Relaxed structures: Hf2TiS3Se3

Biaxial strain was applied to Hf2TiS3Se3 in the (001) plane. Positive strain is tensile. Indices refer to the conventional cell of the ordered crystal (Cm). The atoms and the rest of the lattice relaxed, so that the only stress is the imposed one.

Hf2TiS3Se3 (Cm), -1.5% biaxial strain in the (001) plane, relaxed in r2SCAN+D3(BJ) (VASP):
{"group": "Cm", "cell": {"a": 18.526, "b": 3.566, "c": 6.034, "beta": 90.41}, "sites": [["Hf", "2a", 0.3325, 0, 0.9955], ["Hf", "2a", 0.4988, 0.5, 0.9923], ["S", "2a", 0.2742, 0.5, 0.7629], ["S", "2a", 0.3893, 0.5, 0.2375], ["S", "2a", 0.4432, 0, 0.7524], ["Se", "2a", 0.0589, 0.5, 0.2575], ["Se", "2a", 0.1148, 0, 0.7438], ["Se", "2a", 0.2205, 0, 0.2585], ["Ti", "2a", 0.1678, 0.5, 0.9996]]}

Hf2TiS3Se3 (Cm), -1.5% biaxial strain in the (001) plane, relaxed in rev-vdW-DF2 (VASP):
{"group": "Cm", "cell": {"a": 18.479, "b": 3.558, "c": 5.997, "beta": 90.38}, "sites": [["Hf", "2a", 0.3324, 0, 0.9951], ["Hf", "2a", 0.4987, 0.5, 0.9924], ["S", "2a", 0.2741, 0.5, 0.7576], ["S", "2a", 0.3893, 0.5, 0.2425], ["S", "2a", 0.4432, 0, 0.7473], ["Se", "2a", 0.0591, 0.5, 0.2635], ["Se", "2a", 0.115, 0, 0.7384], ["Se", "2a", 0.2204, 0, 0.2641], ["Ti", "2a", 0.1679, 0.5, 0.9991]]}

Hf2TiS3Se3 (Cm), -0.75% biaxial strain in the (001) plane, relaxed in r2SCAN+D3(BJ) (VASP):
{"group": "Cm", "cell": {"a": 18.667, "b": 3.593, "c": 6.013, "beta": 90.4}, "sites": [["Hf", "2a", 0.3326, 0, 0.9954], ["Hf", "2a", 0.4987, 0.5, 0.9926], ["S", "2a", 0.2743, 0.5, 0.7639], ["S", "2a", 0.3892, 0.5, 0.2364], ["S", "2a", 0.4432, 0, 0.7537], ["Se", "2a", 0.0589, 0.5, 0.2564], ["Se", "2a", 0.1147, 0, 0.7448], ["Se", "2a", 0.2205, 0, 0.2575], ["Ti", "2a", 0.1679, 0.5, 0.9992]]}

Hf2TiS3Se3 (Cm), -0.75% biaxial strain in the (001) plane, relaxed in rev-vdW-DF2 (VASP):
{"group": "Cm", "cell": {"a": 18.619, "b": 3.585, "c": 5.975, "beta": 90.37}, "sites": [["Hf", "2a", 0.3324, 0, 0.995], ["Hf", "2a", 0.4986, 0.5, 0.9926], ["S", "2a", 0.2741, 0.5, 0.7586], ["S", "2a", 0.3892, 0.5, 0.2414], ["S", "2a", 0.4433, 0, 0.7484], ["Se", "2a", 0.0592, 0.5, 0.2625], ["Se", "2a", 0.115, 0, 0.7395], ["Se", "2a", 0.2204, 0, 0.2631], ["Ti", "2a", 0.1679, 0.5, 0.9988]]}

Hf2TiS3Se3 (Cm), +0.75% biaxial strain in the (001) plane, relaxed in r2SCAN+D3(BJ) (VASP):
{"group": "Cm", "cell": {"a": 18.949, "b": 3.647, "c": 5.971, "beta": 90.38}, "sites": [["Hf", "2a", 0.3326, 0, 0.9953], ["Hf", "2a", 0.4984, 0.5, 0.9931], ["S", "2a", 0.2745, 0.5, 0.766], ["S", "2a", 0.3891, 0.5, 0.2343], ["S", "2a", 0.4433, 0, 0.7562], ["Se", "2a", 0.059, 0.5, 0.2543], ["Se", "2a", 0.1146, 0, 0.7468], ["Se", "2a", 0.2205, 0, 0.2555], ["Ti", "2a", 0.168, 0.5, 0.9985]]}

Hf2TiS3Se3 (Cm), +0.75% biaxial strain in the (001) plane, relaxed in rev-vdW-DF2 (VASP):
{"group": "Cm", "cell": {"a": 18.901, "b": 3.639, "c": 5.935, "beta": 90.36}, "sites": [["Hf", "2a", 0.3325, 0, 0.995], ["Hf", "2a", 0.4984, 0.5, 0.9931], ["S", "2a", 0.2743, 0.5, 0.7609], ["S", "2a", 0.389, 0.5, 0.2393], ["S", "2a", 0.4434, 0, 0.7512], ["Se", "2a", 0.0592, 0.5, 0.2602], ["Se", "2a", 0.1148, 0, 0.7415], ["Se", "2a", 0.2203, 0, 0.261], ["Ti", "2a", 0.1681, 0.5, 0.9978]]}

Hf2TiS3Se3 (Cm), +1.5% biaxial strain in the (001) plane, relaxed in r2SCAN+D3(BJ) (VASP):
{"group": "Cm", "cell": {"a": 19.09, "b": 3.675, "c": 5.948, "beta": 90.38}, "sites": [["Hf", "2a", 0.3327, 0, 0.9952], ["Hf", "2a", 0.4983, 0.5, 0.9934], ["S", "2a", 0.2745, 0.5, 0.7671], ["S", "2a", 0.389, 0.5, 0.2333], ["S", "2a", 0.4433, 0, 0.7574], ["Se", "2a", 0.059, 0.5, 0.2532], ["Se", "2a", 0.1145, 0, 0.7478], ["Se", "2a", 0.2205, 0, 0.2545], ["Ti", "2a", 0.1682, 0.5, 0.998]]}

Hf2TiS3Se3 (Cm), +1.5% biaxial strain in the (001) plane, relaxed in rev-vdW-DF2 (VASP):
{"group": "Cm", "cell": {"a": 19.041, "b": 3.666, "c": 5.911, "beta": 90.35}, "sites": [["Hf", "2a", 0.3325, 0, 0.995], ["Hf", "2a", 0.4983, 0.5, 0.9935], ["S", "2a", 0.2744, 0.5, 0.7618], ["S", "2a", 0.3889, 0.5, 0.2384], ["S", "2a", 0.4434, 0, 0.7524], ["Se", "2a", 0.0593, 0.5, 0.2591], ["Se", "2a", 0.1147, 0, 0.7425], ["Se", "2a", 0.2203, 0, 0.2602], ["Ti", "2a", 0.1683, 0.5, 0.9971]]}

Hf2TiS3Se3 (Cm), +1.5% biaxial strain in the (001) plane, other dimensions held, relaxed in r2SCAN+D3(BJ) (VASP):
{"group": "Cm", "cell": {"a": 19.09, "b": 3.675, "c": 5.992, "beta": 90.39}, "sites": [["Hf", "2a", 0.3326, 0, 0.9953], ["Hf", "2a", 0.4983, 0.5, 0.9934], ["S", "2a", 0.2746, 0.5, 0.7686], ["S", "2a", 0.3891, 0.5, 0.2317], ["S", "2a", 0.4434, 0, 0.7591], ["Se", "2a", 0.0591, 0.5, 0.2517], ["Se", "2a", 0.1146, 0, 0.7491], ["Se", "2a", 0.2205, 0, 0.253], ["Ti", "2a", 0.168, 0.5, 0.998]]}

Hf2TiS3Se3 (Cm), +1.5% biaxial strain in the (001) plane, other dimensions held, relaxed in rev-vdW-DF2 (VASP):
{"group": "Cm", "cell": {"a": 19.041, "b": 3.666, "c": 5.955, "beta": 90.37}, "sites": [["Hf", "2a", 0.3325, 0, 0.9952], ["Hf", "2a", 0.4983, 0.5, 0.9934], ["S", "2a", 0.2744, 0.5, 0.7635], ["S", "2a", 0.3889, 0.5, 0.2367], ["S", "2a", 0.4434, 0, 0.7541], ["Se", "2a", 0.0593, 0.5, 0.2575], ["Se", "2a", 0.1147, 0, 0.7438], ["Se", "2a", 0.2203, 0, 0.2585], ["Ti", "2a", 0.1682, 0.5, 0.9972]]}
